Hexagonal RuIrGe from first principles

RuIrGe was modelled from PtNiGe (P63/mmc; itself made from Ni2Ge by substitution) by replacing Pt by Ir, then replacing Ir by Pd, then replacing Ni by Ir, then replacing Pd by Ru.

The geometry is from PBEsol (Quantum ESPRESSO, 45 Ry cutoff) under symmetry constraints. Values from the machine-learned potential PET-MAD-S 1.6 and PW91 (VASP) follow a separate relaxation.

Computing times, on virtual CPUs of a shared server
Method | k-points | One run
PBEsol (Quantum ESPRESSO) | 11×11×7 | 2.1 min on 2 CPUs
PW91 (VASP) | 11×11×7 | not given
SCAN (VASP) | 11×11×7 | not given
PET-MAD-S 1.6 | n/a | under 1 s on 1 CPU
One run is the wall time to compute the 6-atom cell from scratch, at fixed geometry with those k-points, plus any analysis of its bands, orbitals and charges, which differs between methods.

A machine-learned potential finds that this structure, once disturbed, distorts and gains at least 167 meV per atom. The density of states is a broadened average over interpolated bands, and can be 20% or more from the value at the Fermi level itself.

Method | Formation energy (eV/atom) | Volume per atom (Å³) | Density of states at E_F (states/eV per atom)
PBEsol | 0.008 | 13.91 | 0.67
PET-MAD-S 1.6 | 0.093 | 14.13 | n/a
PW91 | 0.042 | 14.55 | 0.71

It has no band gap in PBEsol, and the states at the Fermi level are mainly Ru d and Ir d.

At 0 K, PET-MAD-S 1.6 finds it unstable against strain.

The crystal is hexagonal (P63/mmc). Its primitive cell in extended XYZ format, in Å:
6
Lattice="4.238 0 0 -2.119 3.6702 0 0 0 5.3644" pbc="T T T"
Ir 0 0 0
Ir 0 0 2.682
Ge 2.119 1.223 4.023
Ge 0 2.447 1.341
Ru 2.119 1.223 1.341
Ru 0 2.447 4.023